CoAuNi2Si4 (Pm)

CoAuNi2Si4 was modelled from CoPtNi2Si4 (Pm; itself made from NiSi by substitution) by replacing Pt by Au.

How was it computed?
PBEsol: plane-wave DFT (VASP), gave the structure
SevenNet-l3i5: machine-learned potential, relaxed for itself

Computing times, on virtual CPUs of a shared server
Method | k-points | One run
PBEsol (VASP) | 8×12×7 | 2.8 min on 2 CPUs
r2SCAN (VASP) | 8×12×7 | 2.8 min on 6 CPUs
SevenNet-l3i5 | n/a | 1 s on 1 CPU
One run is the wall time to compute the 8-atom cell from scratch, at fixed geometry with those k-points, plus any analysis of its bands, orbitals and charges, which differs between methods.

The density of states is a broadened average over interpolated bands, and can be 20% or more from the value at the Fermi level itself. The properties listed below are for a state with no moment on Co or Ni.

Where are the atoms?
Monoclinic, Pm (No. 6), with a = 5.237 Å, b = 3.438 Å, c = 5.689 Å, β = 90.7°
Si 1b (0.805, 1/2, 0.401), 1a (0.208, 0, 0.567), 1b (0.335, 1/2, 0.102), 1a (0.645, 0, 0.920)
Co 1b (0.495, 1/2, 0.685)
Ni 1a (0.517, 0, 0.308), 1a (0.004, 0, 0.199)
Au 1b (0.991, 1/2, 0.818)

What does the calculation predict?
Property | Method and value
Formation energy (eV/atom) | PBEsol gives −0.431, SevenNet-l3i5 gives −0.334
Volume per atom (Å³) | PBEsol gives 12.80, SevenNet-l3i5 gives 13.34
Bulk modulus (GPa) | SevenNet-l3i5 gives 164
Density of states at E_F (states/eV per atom) | PBEsol gives 0.29

It has no band gap in PBEsol, and the states at the Fermi level are mainly Ni d and Co d. The tight-binding model GFN1-xTB disagrees on the bulk modulus, giving 108 GPa.

What is known of its stability?
At 0 K, SevenNet-l3i5 finds no imaginary vibration in a supercell of 32 atoms.